Relaxed structures: In3P2As

Films of In3P2As with (100) faces were cut to different thicknesses. Each has the bulk's composition, and bare surfaces. Indices refer to the conventional cell of the ordered crystal (I-4m2). On the cubic axes of the simpler crystal in which P and As aren't told apart, (100) is of the type {110}. The in-plane lattice was held at the bulk's, and all atoms relaxed.

The (100) surface of In3P2As (I-4m2), 4.2 Å film, relaxed in PBEsol (GPAW):
12
Lattice="4.2022 0 0 0 17.783 0 0 0 15.105" pbc="T T F"
As 0 4.219 5.511
In 2.101 3.182 6.646
P 0 10.389 6.642
P 0 15.843 6.713
In 0 6.076 7.311
In 2.101 9.194 7.342
In 0 0.302 7.763
In 2.101 14.967 7.794
P 2.101 6.952 8.392
P 2.101 1.498 8.463
In 0 12.074 8.459
As 2.101 13.111 9.594

The (100) surface of In3P2As (I-4m2), 6.3 Å film, relaxed in PBEsol (GPAW):
18
Lattice="4.2022 0 0 0 17.783 0 0 0 17.2101" pbc="T T F"
As 0 4.493 6.194
P 0 10.334 6.299
P 0 16.381 6.299
In 2.101 3.137 6.871
In 2.101 9.067 6.883
In 2.101 15.105 6.857
P 2.101 1.274 8.605
In 0 5.681 8.605
P 2.101 7.186 8.605
In 0 11.519 8.605
As 2.101 13.129 8.605
In 0 17.563 8.605
In 2.101 3.137 10.339
In 2.101 9.067 10.327
In 2.101 15.105 10.353
P 0 10.334 10.911
P 0 16.381 10.911
As 0 4.493 11.016

The (100) surface of In3P2As (I-4m2), 8.4 Å film, relaxed in PBEsol (GPAW):
24
Lattice="4.2022 0 0 0 17.783 0 0 0 19.3151" pbc="T T F"
As 0 4.443 6.208
P 0 10.287 6.234
P 0 16.443 6.288
In 2.101 15.212 6.944
In 2.101 9.109 6.986
In 2.101 3.182 7.068
In 0 11.654 8.385
In 0 5.798 8.477
In 0 17.664 8.528
As 2.101 13.212 8.6
P 2.101 7.254 8.681
P 2.101 1.329 8.762
P 0 10.221 10.553
P 0 16.145 10.634
As 0 4.321 10.715
In 2.101 8.772 10.787
In 2.101 14.69 10.838
In 2.101 2.763 10.93
In 0 12.073 12.247
In 0 0.218 12.329
In 0 6.321 12.371
P 2.101 7.552 13.027
P 2.101 1.396 13.081
As 2.101 13.335 13.107
